Relaxed structures: HgZn3S2Se2

Biaxial strain was applied to HgZn3S2Se2 in the (010) plane. Positive strain is tensile. Indices refer to the conventional cell of the ordered crystal (Amm2). On the tetragonal axes of the simpler crystal in which Zn and Hg aren't told apart, (010) is of the type {100}. The atoms and the rest of the lattice relaxed, so that the only stress is the imposed one.

HgZn3S2Se2 (Amm2), -1% biaxial strain in the (010) plane, relaxed in PBEsol (Quantum ESPRESSO):
{"group": "Amm2", "cell": {"a": 3.934, "b": 7.994, "c": 11.161}, "sites": [["Hg", "2a", 0, 0, 0.4986], ["S", "2b", 0.5, 0, 0.3597], ["S", "2b", 0.5, 0, 0.8735], ["Se", "4d", 0, 0.2355, 0.1311], ["Zn", "2a", 0, 0, 0.9917], ["Zn", "4e", 0.5, 0.2479, 0.7572]]}

HgZn3S2Se2 (Amm2), +1% biaxial strain in the (010) plane, relaxed in PBEsol (Quantum ESPRESSO):
{"group": "Amm2", "cell": {"a": 4.014, "b": 7.859, "c": 11.387}, "sites": [["Hg", "2a", 0, 0, 0.4941], ["S", "2b", 0.5, 0, 0.3607], ["S", "2b", 0.5, 0, 0.8763], ["Se", "4d", 0, 0.2372, 0.1328], ["Zn", "2a", 0, 0, 0.9922], ["Zn", "4e", 0.5, 0.2466, 0.7555]]}

HgZn3S2Se2 (Amm2), +2% biaxial strain in the (010) plane, relaxed in PBEsol (Quantum ESPRESSO):
{"group": "Amm2", "cell": {"a": 4.053, "b": 7.798, "c": 11.499}, "sites": [["Hg", "2a", 0, 0, 0.4921], ["S", "2b", 0.5, 0, 0.3611], ["S", "2b", 0.5, 0, 0.8775], ["Se", "4d", 0, 0.2382, 0.1336], ["Zn", "2a", 0, 0, 0.9926], ["Zn", "4e", 0.5, 0.2459, 0.7548]]}

HgZn3S2Se2 (Amm2), +2% biaxial strain in the (010) plane, other dimensions held, relaxed in PBEsol (Quantum ESPRESSO):
{"group": "Amm2", "cell": {"a": 4.053, "b": 7.924, "c": 11.499}, "sites": [["Hg", "2a", 0, 0, 0.4942], ["S", "2b", 0.5, 0, 0.3612], ["S", "2b", 0.5, 0, 0.876], ["Se", "4d", 0, 0.2375, 0.1327], ["Zn", "2a", 0, 0, 0.9925], ["Zn", "4e", 0.5, 0.2474, 0.7554]]}
